Relaxed structures: YPtGa

Films of YPtGa with (10-10) faces were cut to different thicknesses. Each has the bulk's composition, and bare surfaces. Indices refer to the conventional cell of the ordered crystal (P-62m). The in-plane lattice was held at the bulk's, and all atoms relaxed.

The (10-10) surface of YPtGa (P-62m), 6.3 Å film, relaxed in r2SCAN (VASP):
9
Lattice="7.3446 0 0 0 3.7646 0 0 0 18.1366" pbc="T T F"
Y 5.179 1.882 6.644
Pt 7.306 0 7.133
Ga 2.668 0 7.381
Ga 5.561 0 9.068
Y 0.758 1.882 9.068
Pt 3.77 1.882 9.068
Ga 2.668 0 10.756
Pt 7.306 0 11.004
Y 5.179 1.882 11.492

The (10-10) surface of YPtGa (P-62m), 6.3 Å film, relaxed in PBEsol (GPAW):
9
Lattice="7.2866 0 0 0 3.7334 0 0 0 18.1366" pbc="T T F"
Y 5.158 1.867 6.658
Pt 7.255 0 7.125
Ga 2.636 0 7.416
Ga 5.523 0 9.068
Y 0.715 1.867 9.068
Pt 3.74 1.867 9.068
Ga 2.636 0 10.72
Pt 7.255 0 11.012
Y 5.158 1.867 11.478

The (10-10) surface of YPtGa (P-62m), 12.6 Å film, relaxed in r2SCAN (VASP):
18
Lattice="7.3446 0 0 0 3.7646 0 0 0 24.4479" pbc="T T F"
Y 5.1 1.882 6.637
Pt 7.281 0 7.079
Ga 2.662 0 7.22
Y 0.758 1.882 9.004
Ga 5.555 0 9.104
Pt 3.727 1.882 9.111
Ga 2.757 0 10.677
Pt 0.02 0 11.11
Y 5.19 1.882 11.677
Y 1.518 1.882 12.771
Pt 3.692 0 13.338
Ga 6.43 0 13.771
Ga 1.883 0 15.343
Pt 0.055 1.882 15.337
Y 4.431 1.882 15.444
Ga 6.334 0 17.228
Pt 3.608 0 17.369
Y 1.428 1.882 17.81

The (10-10) surface of YPtGa (P-62m), 12.6 Å film, relaxed in PBEsol (GPAW):
18
Lattice="7.2866 0 0 0 3.7334 0 0 0 24.4479" pbc="T T F"
Y 5.1 1.867 6.672
Pt 7.241 0 7.106
Ga 2.645 0 7.283
Y 0.727 1.867 9.037
Ga 5.516 0 9.125
Pt 3.683 1.867 9.1
Ga 2.724 0 10.692
Pt 0.017 0 11.132
Y 5.139 1.867 11.664
Y 1.496 1.867 12.784
Pt 3.66 0 13.316
Ga 6.367 0 13.755
Ga 1.872 0 15.323
Pt 0.039 1.867 15.348
Y 4.37 1.867 15.411
Ga 6.288 0 17.165
Pt 3.597 0 17.342
Y 1.457 1.867 17.776

The (10-10) surface of YPtGa (P-62m), 18.9 Å film, relaxed in r2SCAN (VASP):
27
Lattice="7.3446 0 0 0 3.7646 0 0 0 30.7593" pbc="T T F"
Y 5.07 1.882 6.622
Pt 7.256 0 7.044
Ga 2.636 0 7.229
Y 0.729 1.882 8.977
Ga 5.556 0 9.085
Pt 3.722 1.882 9.105
Ga 2.726 0 10.633
Pt 0.015 0 11.099
Y 5.203 1.882 11.648
Y 1.509 1.882 12.783
Pt 3.702 0 13.295
Ga 6.46 0 13.74
Ga 1.883 0 15.38
Pt 0.022 1.882 15.38
Y 4.407 1.882 15.38
Ga 6.46 0 17.019
Pt 3.702 0 17.464
Y 1.509 1.882 17.976
Y 5.203 1.882 19.111
Pt 0.015 0 19.661
Ga 2.726 0 20.127
Ga 5.556 0 21.674
Pt 3.722 1.882 21.654
Y 0.729 1.882 21.782
Ga 2.636 0 23.53
Pt 7.256 0 23.715
Y 5.07 1.882 24.138

The (10-10) surface of YPtGa (P-62m), 18.9 Å film, relaxed in PBEsol (GPAW):
27
Lattice="7.2866 0 0 0 3.7334 0 0 0 30.7593" pbc="T T F"
Y 5.086 1.867 6.677
Pt 7.229 0 7.096
Ga 2.631 0 7.307
Y 0.708 1.867 9.034
Ga 5.518 0 9.127
Pt 3.684 1.867 9.112
Ga 2.698 0 10.677
Pt 0.011 0 11.143
Y 5.146 1.867 11.66
Y 1.488 1.867 12.811
Pt 3.662 0 13.3
Ga 6.385 0 13.744
Ga 1.869 0 15.38
Pt 0.006 1.867 15.38
Y 4.356 1.867 15.38
Ga 6.385 0 17.015
Pt 3.662 0 17.459
Y 1.488 1.867 17.949
Y 5.146 1.867 19.099
Pt 0.011 0 19.617
Ga 2.698 0 20.082
Ga 5.518 0 21.633
Pt 3.684 1.867 21.647
Y 0.708 1.867 21.725
Ga 2.631 0 23.452
Pt 7.229 0 23.663
Y 5.086 1.867 24.082
